Relaxed structures: HfSiO4

In HfSiO4, one O atom in 24 was replaced by N, P or As. All runs used one cell of 36 atoms, in which the atoms and the lattice relaxed.

N substituting for O in HfSiO4 (I41/amd), 1 in 24, spin-polarized, relaxed in PBE:
36
Lattice="0 0.0183 -6.673 6.6448 0 0 -3.3224 -9.0514 3.3615" pbc="T T T"
O 3.322 -1.063 -4.589
O 0 -0.406 -4.565
Hf 3.322 -9.029 -3.31
O -1.231 -8.612 -3.308
O 1.231 -8.612 -3.308
Si 0 -7.53 -3.328
Si 3.322 -6.022 -3.313
O 2.093 -4.935 -3.315
O 4.551 -4.935 -3.315
Hf 0 -4.522 -3.321
Hf 3.322 -3.013 -3.313
O 1.227 -2.577 -3.318
O 5.418 -2.577 -3.318
Si 0 -1.488 -3.333
O 3.322 -7.111 -2.085
O 0 -6.433 -2.103
N 3.322 -1.096 -2.09
O 0 -0.397 -2.11
O 0 -4.109 -1.213
O 3.322 -3.465 -1.208
Si 0 -9.015 -0.021
O -1.229 -7.934 -0.018
O 1.229 -7.934 -0.018
Hf 3.322 -7.526 0.022
Hf 0 -6.022 0.01
O 2.097 -5.618 0.033
O 4.547 -5.618 0.033
Si 3.322 -4.53 0.028
Si 0 -3.018 0.011
O 1.223 -1.927 -0.001
O 5.422 -1.927 -0.001
Hf 3.322 -1.533 0.031
O 0 -4.101 1.245
O 3.322 -3.442 1.251
O 3.322 -7.126 2.131
O 0 -6.456 2.117

P substituting for O in HfSiO4 (I41/amd), 1 in 24, spin-polarized, relaxed in PBE:
36
Lattice="0 0.0525 -6.8345 6.6329 0 0 -3.3164 -9.1955 3.4888" pbc="T T T"
Hf 0 0.045 -6.801
O 3.316 -0.973 -4.686
O 0 -0.394 -4.631
Si 0 -7.601 -3.378
Si 3.316 -6.158 -3.369
O 2.093 -5.046 -3.384
O 4.54 -5.046 -3.384
Hf 0 -4.589 -3.407
Hf 3.316 -3.204 -3.383
O 1.216 -2.654 -3.437
O 5.416 -2.654 -3.437
Si 0 -1.518 -3.412
O -1.253 -8.668 -3.256
O 1.253 -8.668 -3.256
O 0 -6.439 -2.18
O 0 -0.436 -2.158
O 3.316 -7.202 -2.105
P 3.316 -1.064 -2.039
O 0 -4.134 -1.211
O 3.316 -3.586 -1.211
O -1.24 -7.902 -0.161
O 1.24 -7.902 -0.161
Si 0 -8.942 -0.145
Hf 0 -6.037 -0.01
Si 3.316 -4.602 0.047
Hf 3.316 -7.604 0.052
O 2.099 -5.685 0.097
O 4.534 -5.685 0.097
Si 0 -3.073 0.054
O 1.221 -1.972 0.088
O 5.412 -1.972 0.088
Hf 3.316 -1.637 0.294
O 0 -4.194 1.27
O 3.316 -3.536 1.312
O 3.316 -7.281 2.218
O 0 -6.59 2.179

As substituting for O in HfSiO4 (I41/amd), 1 in 24, spin-polarized, relaxed in PBE:
36
Lattice="-0.001 0.059 -6.8551 6.6349 0.0004 0.0009 -3.3175 -9.2278 3.5077" pbc="T T T"
Hf 6.618 0.054 -6.808
O 3.225 -0.955 -4.709
O 0.01 -0.392 -4.635
O 5.454 -2.696 -3.498
Si -0.011 -7.617 -3.383
Si 3.313 -6.185 -3.376
O 2.084 -5.075 -3.376
O 4.53 -5.061 -3.407
Hf -0.001 -4.608 -3.424
Hf 3.327 -3.238 -3.388
O 1.247 -2.651 -3.415
Si 0.015 -1.529 -3.423
O -1.256 -8.705 -3.284
O 1.268 -8.64 -3.202
O -0.05 -6.444 -2.19
O -0.027 -0.452 -2.16
O 3.346 -7.22 -2.105
As 3.586 -1.038 -2.029
O -0.036 -4.141 -1.208
O 3.286 -3.61 -1.208
Si -0.004 -8.939 -0.178
O 1.23 -7.89 -0.245
O -1.255 -7.917 -0.131
Hf -0.015 -6.045 -0.017
Hf 3.303 -7.621 0.056
O 2.085 -5.708 0.108
O 4.519 -5.7 0.11
Si 3.298 -4.622 0.053
Si -0.039 -3.085 0.064
O 1.185 -1.982 0.073
O 5.38 -1.984 0.146
Hf 3.249 -1.665 0.319
O 0.005 -4.217 1.271
O 3.287 -3.558 1.325
O 3.305 -7.313 2.229
O -0.001 -6.614 2.19
